Computed properties of Rb2Na2Cd2Te3Se (Pm)

Rb2Na2Cd2Te3Se was derived from RbNaCdTe2 (I-4m2) by rearranging the Na and Cd atoms into a pattern of space group Cccm, then replacing 25% of the Te by Se in an ordered pattern.

How was it computed?
The geometry is from PBEsol (VASP, 450 eV cutoff) under symmetry constraints. Single-point runs followed with the hybrid HSE06 (VASP). Values from the machine-learned potential SevenNet-0 follow a separate relaxation.

Computing times, on virtual CPUs of a shared Intel Xeon server
Method | k-points | One run
PBEsol (VASP) | 4×4×4 | 4.5 min on 1 CPU
HSE06 (VASP) | 3×3×2 | 2.5 min on 16 CPUs
SevenNet-0 | n/a | under 1 s on 1 CPU
One run is the wall time to compute the 10-atom cell from scratch, at fixed geometry with those k-points, plus any analysis of its bands, orbitals and charges, which differs between methods.

A machine-learned potential finds that this structure, once disturbed, distorts and gains at least 6 meV per atom. Spin-orbit coupling is left out of the properties listed below, though the crystal holds Te.

Where are the atoms?
The crystal is monoclinic, Pm (No. 6), with a = 6.712 Å, b = 6.678 Å, c = 8.128 Å, β = 112.8°. Its sites are Na 2c (0.498, 0.245, 0.511); Cd 2c (0.998, 0.247, 0.499); Rb 1a (0.028, 0, 0.002), 1b (0.505, 1/2, 0.002); Se 1a (0.311, 0, 0.708); Te 1b (0.891, 1/2, 0.738), 1b (0.118, 1/2, 0.268), 1a (0.655, 0, 0.262).

What does the calculation predict?
Method | Band gap (eV) | Formation energy (eV/atom) | Volume per atom (Å³) | Bulk modulus (GPa)
PBEsol | 1.38 | −0.807 | 33.58 | n/a
HSE06 | 2.26 | n/a | n/a | n/a
SevenNet-0 | n/a | −0.879 | 36.22 | 10

In PBEsol the gap is direct in this ordered cell; the valence edge is mainly Te p. The hybrid RS-DDH in the program VASP has no result, as it needs a permittivity, and no sound one was reached.

What is known of its stability?
At 0 K, PBEsol finds almost no stiffness against one strain.